Computed properties of Nb8Al (Fmmm)

The starting structure is a calculated one from the Alexandria database (agm005548412).

r2SCAN: meta-GGA DFT (our DFT code), gave the structure
PBEsol: plane-wave DFT (our DFT code), relaxed for itself
PET-MAD-S 1.6: machine-learned potential, relaxed for itself
HSE06: hybrid DFT (our DFT code), relaxed for itself

Computing times, on virtual CPUs of a shared AMD EPYC server
Method | k-points | One run
r2SCAN (our DFT code) | 7×7×7 | 60 s on 1 CPU
r2SCAN (VASP) | 7×7×7 | not given
PBEsol (our DFT code) | 7×7×7 | 42 s on 1 CPU
SCAN (VASP) | 7×7×7 | not given
HSE06 (our DFT code) | 7×7×7 | 46 s on 8 CPUs
PET-MAD-S 1.6 | n/a | under 1 s on 1 CPU
One run is the wall time to compute the 9-atom cell from scratch, at fixed geometry with those k-points, plus any analysis of its bands, orbitals and charges, which differs between methods.

HSE06 tends to make a metal's bands too wide and its moments too large, so a GGA is often nearer to measurement. The density of states is a broadened average over interpolated bands, and can be 20% or more from the value at the Fermi level itself. The k-mesh alone can make changes of about 3% in the density of states, so its trend here is hardly resolved.

data_Nb8Al
_symmetry_space_group_name_H-M 'Fmmm'
_symmetry_Int_Tables_number 69
_cell_length_a 4.617
_cell_length_b 9.823
_cell_length_c 14.135
_cell_angle_alpha 90
_cell_angle_beta 90
_cell_angle_gamma 90
loop_
_atom_site_label
_atom_site_fract_x
_atom_site_fract_y
_atom_site_fract_z
Al1 0 0 0
Nb1 0 0.3277 0
Nb2 0 0 0.339
Nb3 0 0.1653 0.1662

Formation energy (eV/atom): r2SCAN gives −0.067, PBEsol gives −0.049, PET-MAD-S 1.6 gives −0.067, HSE06 gives −0.073
Bulk modulus (GPa): PBEsol gives 176, PET-MAD-S 1.6 gives 131
Density of states within 0.4 eV of E_F (states/eV per atom): r2SCAN gives 1.00, PBEsol gives 1.04, HSE06 gives 0.80
Shear modulus (GPa): PBEsol gives 54, PET-MAD-S 1.6 gives 33

At 0 K, PBEsol finds no imaginary vibration at the zone centre.